In4Al2P5As (Pmm2)

In4Al2P5As was derived from Ga4Al2P5As (Pmm2; itself made from GaP by substitution) by replacing Ga by In.

The geometry is from PBEsol (420 eV cutoff) under symmetry constraints. Single-point runs followed with the hybrid HSE06. Values from the machine-learned potential PET-MAD-S 1.6 follow a separate relaxation.

Computing times, on virtual CPUs of a shared Intel Xeon (Granite Rapids) server
Method | k-points | One run
PBEsol | 7×7×2 | 3 min on 1 CPU
r2SCAN | 7×7×2 | 72 s on 1 CPU
HSE06 | 4×4×1 | 8.1 min on 1 CPU
PET-MAD-S 1.6 | n/a | under 1 s on 1 CPU
One run is the wall time to compute the 12-atom cell from scratch, at fixed geometry with those k-points, plus any analysis of its bands, orbitals and charges, which differs between methods.

The formation energy's elemental references include orthorhombic P.

The crystal is orthorhombic (Pmm2). Its primitive cell in fractional coordinates:
a, b, c = 4.085, 4.077, 17.307 Å; α, β, γ = 90°, 90°, 90°
Al 0 0 0.0012
Al 0 0 0.3337
P 0 0.5 0.7544
P 0.5 0 0.5813
P 0 0.5 0.4071
P 0 0.5 0.0743
P 0.5 0 0.9284
In 0.5 0.5 0.8409
In 0 0 0.6677
In 0.5 0.5 0.4946
In 0.5 0.5 0.1615
As 0.5 0 0.2548

Property | Method and value
Band gap (eV) | PBEsol gives 1.06, HSE06 gives 1.96
Formation energy (eV/atom) | PBEsol gives −0.307, PET-MAD-S 1.6 gives −0.469
Volume per atom (Å³) | PBEsol gives 24.02, PET-MAD-S 1.6 gives 24.28
Bulk modulus (GPa) | PBEsol gives 71, PET-MAD-S 1.6 gives 68

In PBEsol the gap is direct; the valence edge is mainly P p and As p; the conduction edge is mainly In s and P s. The tight-binding model GFN1-xTB has no result, as it failed a test of convergence.

At 0 K, PBEsol finds no imaginary vibration at the zone centre.